Computed properties of CuH4WNS4 (I-4)

CuH4WNS4 was modelled from AgH4WNS4 (I-4) by replacing Ag by Cu.

Our DFT code relaxed the cell in r2SCAN+D3(BJ), with our DFT code's soft PAW datasets, plane waves to 500 eV, Gaussian smearing of 0.02 eV. That geometry also served for the hybrid DD-PBE0+SOC (our DFT code). A copy was also relaxed with the hybrid HSE06+D3(BJ) (our DFT code) and rVV10 (our DFT code).

Computing times, on virtual CPUs of a shared AMD EPYC server
Method | k-points | One run
r2SCAN+D3(BJ) (our DFT code) | 5×5×5 | 29 s on 1 CPU
rVV10 (our DFT code) | 5×5×5 | 22 s on 1 CPU
r2SCAN+rVV10 (VASP) | 5×5×5 | not given
SCAN+rVV10 (VASP) | 5×5×5 | not given
DD-PBE0+SOC (our DFT code) | 3×3×3 | 2.4 min on 2 CPUs
HSE06+D3(BJ) (our DFT code) | 3×3×3 | 43 s on 1 CPU
One run is the wall time to compute the 11-atom cell from scratch, at fixed geometry with those k-points, plus any analysis of its bands, orbitals and charges, which differs between methods. One run of DD-PBE0+SOC (our DFT code) leaves out the run for its permittivity. Semilocal runs correct the energies, forces and stresses of HSE06+D3(BJ) (our DFT code) for a coarse k-mesh, and a single run's time leaves them out.

The formation energy's elemental references include the S8 molecule. HSE06+D3(BJ) (our DFT code): In tests on layered crystals, this functional made a layer's own lattice about 1% too small, and put the layers about 3% too close. DD-PBE0 is a dielectric-dependent global hybrid on PBE, whose share of exact exchange is 1/ε∞. By the cell's electronic permittivity in r2SCAN, 1/ε∞ is 19.2%. The HSE06+D3(BJ) k-mesh is coarse, which can put its gap about 0.05 eV off.

The crystal is tetragonal (I-4). Its primitive cell in extended XYZ format, in Å:
11
Lattice="-3.9801 3.9801 2.7032 3.9801 -3.9801 2.7032 3.9801 3.9801 -2.7032" pbc="T T T"
H -0.771 4.325 0.769
H -0.345 3.209 1.934
H 0.771 3.636 0.769
H 0.345 4.751 1.934
N 0 3.98 1.352
S 2.426 4.892 -1.28
S 3.068 2.426 1.28
S 1.554 -0.912 1.423
S 0.912 1.554 3.983
Cu 0 0 0
W 0 0 2.703

Property | r2SCAN+D3(BJ) | HSE06+D3(BJ) | rVV10 | DD-PBE0+SOC
Band gap (eV) | 1.66 | 2.42 | 1.41 | 2.69
Formation energy (eV/atom) | −0.537 | −0.496 | −0.503 | n/a
Volume per atom (Å³) | 15.57 | 15.01 | 15.95 | n/a
Harmonic-mean electron mass (m_e) | 2.383 | 2.537 | 2.346 | n/a
Harmonic-mean hole mass (m_e) | n/a | 1.50 | 2.56 | n/a
Highest TO phonon at Γ (cm⁻¹) | 3395 | 3427 | 3259 | n/a

In r2SCAN+D3(BJ) the gap is indirect; the valence edge is mainly S p and Cu d; the conduction edge is mainly W d and S p.

At 0 K, r2SCAN+D3(BJ) finds it unstable, with imaginary vibration at the zone centre (down to 187i cm⁻¹).